Relaxed structures: CdZn3Se4

One point defect at a time was put into CdZn3Se4: Zn vacancy (site 1 of 2); Se vacancy (next to 1 Cd and 3 Zn); Zn-on-Cd antisite. The perfect cell has 32 atoms. Its lattice was held, and the atoms relaxed.

CdZn3Se4 (Pmm2), relaxed in r2SCAN+rVV10:
{"group": "Pmm2", "cell": {"a": 4.054, "b": 8.152, "c": 5.763}, "sites": [["Cd", "1b", 0, 0.5, 0.0024], ["Se", "1c", 0.5, 0, 0.7585], ["Se", "1d", 0.5, 0.5, 0.7151], ["Se", "2g", 0, 0.2355, 0.2612], ["Zn", "1a", 0, 0, 0.0003], ["Zn", "2h", 0.5, 0.2406, 0.5006]]}

A neutral Zn vacancy (site 1 of 2) in CdZn3Se4 (Pmm2), 32-atom cell, spin-polarized, relaxed in r2SCAN:
{"group": "Fmm2", "cell": {"a": 16.28, "b": 16.376, "c": 11.586}, "sites": [["Cd", "8b", 0.25, 0.25, 0.4999], ["Cd", "8c", 0, 0.243, 0.4954], ["Se", "8c", 0, 0.1089, 0.37], ["Se", "8c", 0, 0.1199, 0.8704], ["Se", "8d", 0.1216, 0, 0.6191], ["Se", "8d", 0.1255, 0, 0.1191], ["Se", "16e", 0.124, 0.2491, 0.6432], ["Se", "16e", 0.2487, 0.1176, 0.3701], ["Zn", "4a", 0, 0, 0.9985], ["Zn", "8d", 0.2458, 0, 0.5037], ["Zn", "16e", 0.1226, 0.1197, 0.2501], ["Zn", "16e", 0.1258, 0.1167, 0.7484]]}

A neutral Zn vacancy (site 1 of 2) in CdZn3Se4 (Pmm2), 32-atom cell, spin-polarized, relaxed in PBEsol:
{"group": "Fmm2", "cell": {"a": 16.19, "b": 16.269, "c": 11.504}, "sites": [["Cd", "8b", 0.25, 0.25, 0.4998], ["Cd", "8c", 0, 0.2432, 0.4936], ["Se", "8c", 0, 0.1068, 0.3746], ["Se", "8c", 0, 0.1197, 0.8696], ["Se", "8d", 0.1197, 0, 0.6163], ["Se", "8d", 0.1253, 0, 0.1202], ["Se", "16e", 0.1236, 0.2494, 0.6425], ["Se", "16e", 0.2488, 0.1176, 0.3697], ["Zn", "4a", 0, 0, 0.9988], ["Zn", "8d", 0.2461, 0, 0.5042], ["Zn", "16e", 0.1211, 0.1201, 0.2518], ["Zn", "16e", 0.1259, 0.1166, 0.7472]]}

A neutral Zn vacancy (site 1 of 2) in CdZn3Se4 (Pmm2), 32-atom cell, spin-polarized, relaxed in r2SCAN+rVV10:
{"group": "Fmm2", "cell": {"a": 16.215, "b": 16.304, "c": 11.526}, "sites": [["Cd", "8b", 0.25, 0.25, 0.4998], ["Cd", "8c", 0, 0.2425, 0.4948], ["Se", "8c", 0, 0.107, 0.372], ["Se", "8c", 0, 0.12, 0.8704], ["Se", "8d", 0.1198, 0, 0.6172], ["Se", "8d", 0.1257, 0, 0.1191], ["Se", "16e", 0.1238, 0.2493, 0.6434], ["Se", "16e", 0.2489, 0.1175, 0.3698], ["Zn", "4a", 0, 0, 0.9988], ["Zn", "8d", 0.2454, 0, 0.5039], ["Zn", "16e", 0.1221, 0.1196, 0.2507], ["Zn", "16e", 0.1256, 0.1164, 0.7478]]}

A neutral Se vacancy (next to 1 Cd and 3 Zn) in CdZn3Se4 (Pmm2), 32-atom cell, relaxed in r2SCAN:
31
Lattice="-8.1399 0 -5.7929 8.1399 0 -5.7929 0 -8.1878 5.7929" pbc="T T T"
Zn -1.981 -2.01 -8.669
Zn 1.981 -2.01 -8.669
Se -4.061 -1.924 -7.313
Se 4.061 -1.924 -7.313
Se 0 -1.707 -7.234
Cd 0 -4.004 -5.878
Zn -4.011 -0.033 -5.765
Zn 4.011 -0.033 -5.765
Cd -4.153 -4.011 -5.712
Cd 4.153 -4.011 -5.712
Se -6.104 -0.015 -4.387
Se 6.104 -0.015 -4.387
Se -6.255 -4.096 -4.179
Se 6.255 -4.096 -4.179
Se -2.008 -4.057 -4.138
Se 2.008 -4.057 -4.138
Zn -2.396 -6.188 -3.114
Zn 2.396 -6.188 -3.114
Zn -1.954 -1.929 -2.813
Zn 1.954 -1.929 -2.813
Se -4.093 -6.219 -1.427
Se 4.093 -6.219 -1.427
Se 0 -2.164 -1.36
Cd 0 -5.02 -0.319
Zn 0 -7.694 -0.103
Zn 0 -0.081 -0.048
Se -2 -8.165 1.44
Se 2 -8.165 1.44
Zn -2.031 -6.168 2.904
Zn 2.031 -6.168 2.904
Se 0 -6.263 4.32

A neutral Se vacancy (next to 1 Cd and 3 Zn) in CdZn3Se4 (Pmm2), 32-atom cell, relaxed in PBEsol:
31
Lattice="-8.0949 0 -5.7518 8.0949 0 -5.7518 0 -8.1345 5.7518" pbc="T T T"
Zn -1.971 -2.003 -8.611
Zn 1.971 -2.003 -8.611
Se -4.04 -1.915 -7.261
Se 4.04 -1.915 -7.261
Se 0 -1.705 -7.18
Cd 0 -3.986 -5.833
Cd -4.13 -3.987 -5.663
Cd 4.13 -3.987 -5.663
Zn -3.995 -0.03 -5.72
Zn 3.995 -0.03 -5.72
Se -6.073 -0.014 -4.349
Se 6.073 -0.014 -4.349
Se -6.244 -4.07 -4.174
Se 6.244 -4.07 -4.174
Se -1.996 -4.023 -4.111
Se 1.996 -4.023 -4.111
Zn -2.346 -6.143 -3.059
Zn 2.346 -6.143 -3.059
Zn -1.94 -1.913 -2.793
Zn 1.94 -1.913 -2.793
Se -4.076 -6.173 -1.412
Se 4.076 -6.173 -1.412
Se 0 -2.166 -1.342
Cd 0 -4.986 -0.36
Zn 0 -7.662 -0.105
Zn 0 -0.082 -0.041
Se -1.983 -8.107 1.424
Se 1.983 -8.107 1.424
Zn -2.023 -6.119 2.878
Zn 2.023 -6.119 2.878
Se 0 -6.223 4.285

A neutral Se vacancy (next to 1 Cd and 3 Zn) in CdZn3Se4 (Pmm2), 32-atom cell, relaxed in r2SCAN+rVV10:
31
Lattice="-8.1077 0 -5.7632 8.1077 0 -5.7632 0 -8.1519 5.7632" pbc="T T T"
Zn -1.973 -2.008 -8.63
Zn 1.973 -2.008 -8.63
Se -4.046 -1.915 -7.277
Se 4.046 -1.915 -7.277
Se 0 -1.701 -7.198
Cd 0 -3.99 -5.853
Cd -4.133 -3.993 -5.674
Cd 4.133 -3.993 -5.674
Zn -3.999 -0.03 -5.73
Zn 3.999 -0.03 -5.73
Se -6.082 -0.012 -4.355
Se 6.082 -0.012 -4.355
Se -6.248 -4.081 -4.173
Se 6.248 -4.081 -4.173
Se -1.993 -4.04 -4.109
Se 1.993 -4.04 -4.109
Zn -2.339 -6.161 -3.055
Zn 2.339 -6.161 -3.055
Zn -1.942 -1.918 -2.802
Zn 1.942 -1.918 -2.802
Se -4.079 -6.189 -1.416
Se 4.079 -6.189 -1.416
Se 0 -2.164 -1.345
Cd 0 -4.98 -0.377
Zn 0 -7.656 -0.131
Zn 0 -0.085 -0.034
Se -1.982 -8.127 1.422
Se 1.982 -8.127 1.422
Zn -2.024 -6.14 2.884
Zn 2.024 -6.14 2.884
Se 0 -6.244 4.297

A neutral Zn-on-Cd antisite in CdZn3Se4 (Pmm2), 32-atom cell, relaxed in r2SCAN:
{"group": "Fmm2", "cell": {"a": 16.28, "b": 16.376, "c": 11.586}, "sites": [["Cd", "4a", 0, 0, 0.248], ["Cd", "8d", 0.2482, 0, 0.7491], ["Se", "8c", 0, 0.1243, 0.6277], ["Se", "8c", 0, 0.1336, 0.1194], ["Se", "8d", 0.1182, 0, 0.8843], ["Se", "8d", 0.1257, 0, 0.3914], ["Se", "16e", 0.1247, 0.2488, 0.3719], ["Se", "16e", 0.2491, 0.1318, 0.1182], ["Zn", "4a", 0, 0, 0.7515], ["Zn", "8b", 0.25, 0.25, 0.2494], ["Zn", "8c", 0, 0.2477, 0.7497], ["Zn", "16e", 0.1238, 0.1281, 0.5025], ["Zn", "16e", 0.1239, 0.1288, 0.997]]}

A neutral Zn-on-Cd antisite in CdZn3Se4 (Pmm2), 32-atom cell, relaxed in PBEsol:
{"group": "Fmm2", "cell": {"a": 16.19, "b": 16.269, "c": 11.504}, "sites": [["Cd", "4a", 0, 0, 0.2482], ["Cd", "8d", 0.2483, 0, 0.7492], ["Se", "8c", 0, 0.1244, 0.6275], ["Se", "8c", 0, 0.1333, 0.1195], ["Se", "8d", 0.1182, 0, 0.884], ["Se", "8d", 0.1257, 0, 0.391], ["Se", "16e", 0.1247, 0.2489, 0.3719], ["Se", "16e", 0.2491, 0.1316, 0.1183], ["Zn", "4a", 0, 0, 0.751], ["Zn", "8b", 0.25, 0.25, 0.2496], ["Zn", "8c", 0, 0.2477, 0.7498], ["Zn", "16e", 0.1238, 0.1282, 0.5025], ["Zn", "16e", 0.1239, 0.1286, 0.9971]]}

A neutral Zn-on-Cd antisite in CdZn3Se4 (Pmm2), 32-atom cell, relaxed in r2SCAN+rVV10:
{"group": "Fmm2", "cell": {"a": 16.215, "b": 16.304, "c": 11.526}, "sites": [["Cd", "4a", 0, 0, 0.2477], ["Cd", "8d", 0.2483, 0, 0.7491], ["Se", "8c", 0, 0.1243, 0.6278], ["Se", "8c", 0, 0.1337, 0.1193], ["Se", "8d", 0.1181, 0, 0.8844], ["Se", "8d", 0.1256, 0, 0.3915], ["Se", "16e", 0.1247, 0.2488, 0.3718], ["Se", "16e", 0.2491, 0.1318, 0.1182], ["Zn", "4a", 0, 0, 0.7513], ["Zn", "8b", 0.25, 0.25, 0.2496], ["Zn", "8c", 0, 0.2477, 0.7499], ["Zn", "16e", 0.1237, 0.1282, 0.5025], ["Zn", "16e", 0.1239, 0.1288, 0.997]]}
